Relaxed structures: NaBa3Ta2O9

Shear strain was applied to NaBa3Ta2O9 between [1-100] and [11-20]. The strain is the decrease of the right angle between them, in hundredths of a radian. Indices refer to the conventional cell of the ordered crystal (P-3m1). On the cubic axes of the simpler crystal in which Na and Ta aren't told apart, [11-20] is of the type <110> and [1-100] is of the type <211>. Only the atoms relaxed in the strained cells.

NaBa3Ta2O9 (P-3m1), +1.8% shear strain between [1-100] and [11-20], relaxed in r2SCAN:
{"group": "P-1", "cell": {"a": 5.835, "b": 5.881, "c": 7.313, "alpha": 90.0, "beta": 90.0, "gamma": 119.22}, "sites": [["Ba", "1b", 0, 0, 0.5], ["Ba", "2i", 0.3334, 0.6679, 0.8443], ["Na", "1a", 0, 0, 0], ["O", "1f", 0.5, 0, 0.5], ["O", "1g", 0, 0.5, 0.5], ["O", "1h", 0.5, 0.5, 0.5], ["O", "2i", 0.1755, 0.8236, 0.1892], ["O", "2i", 0.1792, 0.3572, 0.1874], ["O", "2i", 0.3546, 0.1784, 0.8117], ["Ta", "2i", 0.3333, 0.6663, 0.3318]]}

NaBa3Ta2O9 (P-3m1), +1.8% shear strain between [1-100] and [11-20], relaxed in PBEsol:
{"group": "P-1", "cell": {"a": 5.799, "b": 5.845, "c": 7.277, "alpha": 90.0, "beta": 90.0, "gamma": 119.22}, "sites": [["Ba", "1b", 0, 0, 0.5], ["Ba", "2i", 0.3334, 0.6677, 0.8448], ["Na", "1a", 0, 0, 0], ["O", "1f", 0.5, 0, 0.5], ["O", "1g", 0, 0.5, 0.5], ["O", "1h", 0.5, 0.5, 0.5], ["O", "2i", 0.1745, 0.8251, 0.1889], ["O", "2i", 0.1783, 0.3559, 0.1861], ["O", "2i", 0.3527, 0.177, 0.8125], ["Ta", "2i", 0.3333, 0.6665, 0.3322]]}

NaBa3Ta2O9 (P-3m1), +1.8% shear strain between [1-100] and [11-20], relaxed in HSE06:
{"group": "P-1", "cell": {"a": 5.832, "b": 5.878, "c": 7.323, "alpha": 90.0, "beta": 90.0, "gamma": 119.22}, "sites": [["Ba", "1b", 0, 0, 0.5], ["Ba", "2i", 0.3334, 0.6677, 0.8443], ["Na", "1a", 0, 0, 0], ["O", "1f", 0.5, 0, 0.5], ["O", "1g", 0, 0.5, 0.5], ["O", "1h", 0.5, 0.5, 0.5], ["O", "2i", 0.1758, 0.8237, 0.1908], ["O", "2i", 0.1796, 0.3586, 0.1881], ["O", "2i", 0.3555, 0.1786, 0.8107], ["Ta", "2i", 0.3333, 0.6661, 0.3323]]}

NaBa3Ta2O9 (P-3m1), +3.6% shear strain between [1-100] and [11-20], relaxed in r2SCAN:
{"group": "P-1", "cell": {"a": 5.789, "b": 5.882, "c": 7.313, "alpha": 90.0, "beta": 90.0, "gamma": 118.44}, "sites": [["Ba", "1b", 0, 0, 0.5], ["Ba", "2i", 0.3336, 0.6693, 0.8443], ["Na", "1a", 0, 0, 0], ["O", "1f", 0.5, 0, 0.5], ["O", "1g", 0, 0.5, 0.5], ["O", "1h", 0.5, 0.5, 0.5], ["O", "2i", 0.1739, 0.825, 0.1903], ["O", "2i", 0.181, 0.3601, 0.1862], ["O", "2i", 0.3546, 0.1795, 0.8117], ["Ta", "2i", 0.3331, 0.6658, 0.3318]]}

NaBa3Ta2O9 (P-3m1), +3.6% shear strain between [1-100] and [11-20], relaxed in PBEsol:
{"group": "P-1", "cell": {"a": 5.754, "b": 5.845, "c": 7.277, "alpha": 90.0, "beta": 90.0, "gamma": 118.44}, "sites": [["Ba", "1b", 0, 0, 0.5], ["Ba", "2i", 0.3337, 0.6689, 0.8448], ["Na", "1a", 0, 0, 0], ["O", "1f", 0.5, 0, 0.5], ["O", "1g", 0, 0.5, 0.5], ["O", "1h", 0.5, 0.5, 0.5], ["O", "2i", 0.1732, 0.8273, 0.1903], ["O", "2i", 0.1801, 0.3593, 0.1846], ["O", "2i", 0.3526, 0.1779, 0.8124], ["Ta", "2i", 0.3331, 0.6662, 0.3321]]}

NaBa3Ta2O9 (P-3m1), +3.6% shear strain between [1-100] and [11-20], relaxed in HSE06:
{"group": "P-1", "cell": {"a": 5.786, "b": 5.879, "c": 7.323, "alpha": 90.0, "beta": 90.0, "gamma": 118.44}, "sites": [["Ba", "1b", 0, 0, 0.5], ["Ba", "2i", 0.3337, 0.669, 0.8443], ["Na", "1a", 0, 0, 0], ["O", "1f", 0.5, 0, 0.5], ["O", "1g", 0, 0.5, 0.5], ["O", "1h", 0.5, 0.5, 0.5], ["O", "2i", 0.1744, 0.8256, 0.1921], ["O", "2i", 0.181, 0.3615, 0.187], ["O", "2i", 0.3557, 0.1801, 0.8109], ["Ta", "2i", 0.333, 0.6655, 0.3322]]}

NaBa3Ta2O9 (P-3m1), +5.4% shear strain between [1-100] and [11-20], relaxed in r2SCAN:
{"group": "P-1", "cell": {"a": 5.744, "b": 5.883, "c": 7.313, "alpha": 90.0, "beta": 90.0, "gamma": 117.66}, "sites": [["Ba", "1b", 0, 0, 0.5], ["Ba", "2i", 0.3339, 0.6709, 0.8443], ["Na", "1a", 0, 0, 0], ["O", "1f", 0.5, 0, 0.5], ["O", "1g", 0, 0.5, 0.5], ["O", "1h", 0.5, 0.5, 0.5], ["O", "2i", 0.1727, 0.8265, 0.1912], ["O", "2i", 0.1827, 0.3627, 0.1852], ["O", "2i", 0.3546, 0.1809, 0.8117], ["Ta", "2i", 0.3328, 0.6652, 0.3316]]}

NaBa3Ta2O9 (P-3m1), +5.4% shear strain between [1-100] and [11-20], relaxed in PBEsol:
{"group": "P-1", "cell": {"a": 5.708, "b": 5.847, "c": 7.277, "alpha": 90.0, "beta": 90.0, "gamma": 117.66}, "sites": [["Ba", "1b", 0, 0, 0.5], ["Ba", "2i", 0.3344, 0.6706, 0.8447], ["Na", "1a", 0, 0, 0], ["O", "1f", 0.5, 0, 0.5], ["O", "1g", 0, 0.5, 0.5], ["O", "1h", 0.5, 0.5, 0.5], ["O", "2i", 0.1732, 0.8308, 0.1919], ["O", "2i", 0.1814, 0.363, 0.1827], ["O", "2i", 0.3523, 0.1792, 0.8122], ["Ta", "2i", 0.3328, 0.6658, 0.332]]}

NaBa3Ta2O9 (P-3m1), +5.4% shear strain between [1-100] and [11-20], relaxed in HSE06:
{"group": "P-1", "cell": {"a": 5.741, "b": 5.88, "c": 7.323, "alpha": 90.0, "beta": 90.0, "gamma": 117.66}, "sites": [["Ba", "1b", 0, 0, 0.5], ["Ba", "2i", 0.3344, 0.6706, 0.8443], ["Na", "1a", 0, 0, 0], ["O", "1f", 0.5, 0, 0.5], ["O", "1g", 0, 0.5, 0.5], ["O", "1h", 0.5, 0.5, 0.5], ["O", "2i", 0.1741, 0.8286, 0.1934], ["O", "2i", 0.182, 0.3646, 0.1856], ["O", "2i", 0.3558, 0.1821, 0.8111], ["Ta", "2i", 0.3326, 0.6648, 0.332]]}
